Computed properties of NbWAl6 (P4/mmm)

NbWAl6 was built from TaMoAl6 (P4/mmm; itself made from NbMoAl6 by substitution) by replacing Mo by W, then replacing Ta by Nb.

Method
The geometry is from PBEsol (VASP, 450 eV cutoff) under symmetry constraints. Values from the machine-learned potential PET-OMAD-S follow a separate relaxation.

Computing times, on virtual CPUs of a shared server
Method | k-points | One run
PBEsol (VASP) | 10×10×5 | 2.3 min on 1 CPU
r2SCAN (VASP) | 10×10×5 | 4 min on 1 CPU
PET-OMAD-S | n/a | under 1 s on 1 CPU
One run is the wall time to compute the 8-atom cell from scratch, at fixed geometry with those k-points, plus any analysis of its bands, orbitals and charges, which differs between methods.

The density of states is a broadened average over interpolated bands, and can be 20% or more from the value at the Fermi level itself.

Structure
The crystal is tetragonal (P4/mmm). Its primitive cell in extended XYZ format, in Å:
8
Lattice="3.8146 0 0 0 3.8146 0 0 0 8.3896" pbc="T T T"
Al 1.907 1.907 0
Al 0 0 4.195
Al 0 1.907 2.061
Al 1.907 0 6.329
Al 1.907 0 2.061
Al 0 1.907 6.329
W 0 0 0
Nb 1.907 1.907 4.195

Properties
Formation energy (eV/atom): PBEsol gives −0.269, PET-OMAD-S gives −0.276
Volume per atom (Å³): PBEsol gives 15.26, PET-OMAD-S gives 15.21
Density of states at E_F (states/eV per atom): PBEsol gives 0.42

It has no band gap in PBEsol.

Stability
At 0 K, PET-OMAD-S finds almost no stiffness against one strain.